Relaxed structures: ScInTe2

In ScInTe2, one Te atom in 14 (site 1 of 2) was replaced by As, Sb or Bi. All runs used one cell of 28 atoms, in which the atoms and the lattice relaxed.

ScInTe2 (R3m), relaxed in HISS:
{"group": "R3m", "cell": {"a": 4.2, "c": 24.566}, "sites": [["In", "3a", 0, 0, 0.1673], ["Sc", "3a", 0, 0, 0], ["Te", "3a", 0, 0, 0.4016], ["Te", "3a", 0, 0, 0.5997]]}

ScInTe2 (R3m), relaxed in HSE06:
{"group": "R3m", "cell": {"a": 4.191, "c": 24.591}, "sites": [["In", "3a", 0, 0, 0.1673], ["Sc", "3a", 0, 0, 0], ["Te", "3a", 0, 0, 0.4019], ["Te", "3a", 0, 0, 0.5994]]}

As substituting for Te (site 1 of 2) in ScInTe2 (R3m), 1 in 14, relaxed in r2SCAN:
{"group": "R3", "cell": {"a": 11.046, "c": 24.274}, "sites": [["As", "3a", 0, 0, 0.111], ["In", "3a", 0, 0, 0.8854], ["In", "9b", 0.0458, 0.2355, 0.5545], ["In", "9b", 0.1639, 0.7078, 0.8665], ["Sc", "3a", 0, 0, 0.7148], ["Sc", "9b", 0.0482, 0.2387, 0.3825], ["Sc", "9b", 0.1526, 0.7137, 0.7158], ["Te", "3a", 0, 0, 0.3168], ["Te", "9b", 0.0481, 0.239, 0.7858], ["Te", "9b", 0.0494, 0.2406, 0.979], ["Te", "9b", 0.14, 0.7125, 0.3147], ["Te", "9b", 0.1426, 0.7155, 0.1188]]}

As substituting for Te (site 1 of 2) in ScInTe2 (R3m), 1 in 14, relaxed in PBEsol:
{"group": "R3", "cell": {"a": 10.793, "c": 23.878}, "sites": [["As", "3a", 0, 0, 0.172], ["In", "3a", 0, 0, 0.4014], ["In", "9b", 0.0421, 0.8289, 0.0812], ["In", "9b", 0.1429, 0.4314, 0.4006], ["Sc", "3a", 0, 0, 0.5724], ["Sc", "9b", 0.0474, 0.8203, 0.2357], ["Sc", "9b", 0.1422, 0.4271, 0.5703], ["Te", "3a", 0, 0, 0.9712], ["Te", "9b", 0.045, 0.804, 0.64], ["Te", "9b", 0.0482, 0.8094, 0.8323], ["Te", "9b", 0.143, 0.4255, 0.9752], ["Te", "9b", 0.1432, 0.4296, 0.1654]]}

As substituting for Te (site 1 of 2) in ScInTe2 (R3m), 1 in 14, relaxed in HSE06:
{"group": "R3", "cell": {"a": 11.032, "c": 24.289}, "sites": [["As", "3a", 0, 0, 0.1745], ["In", "3a", 0, 0, 0.4008], ["In", "9b", 0.0413, 0.8298, 0.0846], ["In", "9b", 0.1435, 0.4314, 0.3989], ["Sc", "3a", 0, 0, 0.5712], ["Sc", "9b", 0.0472, 0.8194, 0.2363], ["Sc", "9b", 0.1426, 0.4277, 0.57], ["Te", "3a", 0, 0, 0.9688], ["Te", "9b", 0.0455, 0.806, 0.6372], ["Te", "9b", 0.0487, 0.8092, 0.8342], ["Te", "9b", 0.1423, 0.426, 0.9729], ["Te", "9b", 0.1425, 0.428, 0.1671]]}

Sb substituting for Te (site 1 of 2) in ScInTe2 (R3m), 1 in 14, relaxed in r2SCAN:
{"group": "R3", "cell": {"a": 11.107, "c": 24.3}, "sites": [["In", "3a", 0, 0, 0.1153], ["In", "9b", 0.0467, 0.8175, 0.7954], ["In", "9b", 0.1431, 0.4271, 0.1141], ["Sb", "3a", 0, 0, 0.8813], ["Sc", "3a", 0, 0, 0.2857], ["Sc", "9b", 0.0484, 0.8107, 0.9519], ["Sc", "9b", 0.1435, 0.4297, 0.2851], ["Te", "3a", 0, 0, 0.6856], ["Te", "9b", 0.0468, 0.8093, 0.5486], ["Te", "9b", 0.0487, 0.8097, 0.3533], ["Te", "9b", 0.1427, 0.4298, 0.8823], ["Te", "9b", 0.1434, 0.4282, 0.6864]]}

Sb substituting for Te (site 1 of 2) in ScInTe2 (R3m), 1 in 14, relaxed in PBEsol:
{"group": "R3", "cell": {"a": 10.842, "c": 23.963}, "sites": [["In", "3a", 0, 0, 0.8832], ["In", "9b", 0.0484, 0.2389, 0.5502], ["In", "9b", 0.1492, 0.714, 0.8756], ["Sb", "3a", 0, 0, 0.1212], ["Sc", "3a", 0, 0, 0.7136], ["Sc", "9b", 0.0478, 0.2376, 0.3812], ["Sc", "9b", 0.1453, 0.7149, 0.7152], ["Te", "3a", 0, 0, 0.3119], ["Te", "9b", 0.0456, 0.2362, 0.7856], ["Te", "9b", 0.0494, 0.2391, 0.9783], ["Te", "9b", 0.1411, 0.7143, 0.3115], ["Te", "9b", 0.1429, 0.7136, 0.1193]]}

Sb substituting for Te (site 1 of 2) in ScInTe2 (R3m), 1 in 14, relaxed in HSE06:
{"group": "R3", "cell": {"a": 11.091, "c": 24.338}, "sites": [["In", "3a", 0, 0, 0.8842], ["In", "9b", 0.0494, 0.2399, 0.5518], ["In", "9b", 0.1515, 0.7136, 0.872], ["Sb", "3a", 0, 0, 0.1182], ["Sc", "3a", 0, 0, 0.7141], ["Sc", "9b", 0.0471, 0.2371, 0.3816], ["Sc", "9b", 0.1437, 0.7152, 0.7149], ["Te", "3a", 0, 0, 0.3148], ["Te", "9b", 0.046, 0.2366, 0.7838], ["Te", "9b", 0.0486, 0.2384, 0.9809], ["Te", "9b", 0.1426, 0.7133, 0.1176], ["Te", "9b", 0.1428, 0.7154, 0.3139]]}

Bi substituting for Te (site 1 of 2) in ScInTe2 (R3m), 1 in 14, relaxed in r2SCAN:
{"group": "R3", "cell": {"a": 11.126, "c": 24.331}, "sites": [["Bi", "3a", 0, 0, 0.2635], ["In", "3a", 0, 0, 0.0274], ["In", "9b", 0.0505, 0.2412, 0.6948], ["In", "9b", 0.1466, 0.7157, 0.0159], ["Sc", "3a", 0, 0, 0.8569], ["Sc", "9b", 0.0468, 0.2363, 0.5242], ["Sc", "9b", 0.1409, 0.7157, 0.8572], ["Te", "3a", 0, 0, 0.4568], ["Te", "9b", 0.0455, 0.2359, 0.9267], ["Te", "9b", 0.0482, 0.2375, 0.1237], ["Te", "9b", 0.1426, 0.7127, 0.2607], ["Te", "9b", 0.1441, 0.7165, 0.4557]]}

Bi substituting for Te (site 1 of 2) in ScInTe2 (R3m), 1 in 14, relaxed in PBEsol:
{"group": "R3", "cell": {"a": 10.856, "c": 24.029}, "sites": [["Bi", "3a", 0, 0, 0.1621], ["In", "3a", 0, 0, 0.403], ["In", "9b", 0.0498, 0.8109, 0.0751], ["In", "9b", 0.1427, 0.4261, 0.4028], ["Sc", "3a", 0, 0, 0.5721], ["Sc", "9b", 0.0485, 0.8089, 0.2377], ["Sc", "9b", 0.1441, 0.4298, 0.5715], ["Te", "3a", 0, 0, 0.9745], ["Te", "9b", 0.0466, 0.8097, 0.8334], ["Te", "9b", 0.0486, 0.8091, 0.6412], ["Te", "9b", 0.1427, 0.4309, 0.1674], ["Te", "9b", 0.1441, 0.4286, 0.9735]]}

Bi substituting for Te (site 1 of 2) in ScInTe2 (R3m), 1 in 14, relaxed in HISS:
{"group": "R3", "cell": {"a": 11.133, "c": 24.352}, "sites": [["Bi", "3a", 0, 0, 0.1196], ["In", "3a", 0, 0, 0.8844], ["In", "9b", 0.0513, 0.2422, 0.5519], ["In", "9b", 0.1482, 0.7157, 0.8721], ["Sc", "3a", 0, 0, 0.7141], ["Sc", "9b", 0.0462, 0.2362, 0.3815], ["Sc", "9b", 0.1397, 0.7157, 0.7144], ["Te", "3a", 0, 0, 0.315], ["Te", "9b", 0.0456, 0.2359, 0.7831], ["Te", "9b", 0.0479, 0.237, 0.982], ["Te", "9b", 0.1423, 0.7123, 0.1172], ["Te", "9b", 0.1447, 0.717, 0.3138]]}

Bi substituting for Te (site 1 of 2) in ScInTe2 (R3m), 1 in 14, relaxed in HSE06:
{"group": "R3", "cell": {"a": 11.114, "c": 24.373}, "sites": [["Bi", "3a", 0, 0, 0.88], ["In", "3a", 0, 0, 0.1162], ["In", "9b", 0.0494, 0.8144, 0.7931], ["In", "9b", 0.1423, 0.4247, 0.1155], ["Sc", "3a", 0, 0, 0.2862], ["Sc", "9b", 0.0491, 0.807, 0.9521], ["Sc", "9b", 0.1436, 0.4303, 0.2853], ["Te", "3a", 0, 0, 0.6856], ["Te", "9b", 0.0459, 0.8092, 0.5493], ["Te", "9b", 0.0501, 0.8108, 0.3533], ["Te", "9b", 0.143, 0.431, 0.8835], ["Te", "9b", 0.1443, 0.4293, 0.685]]}
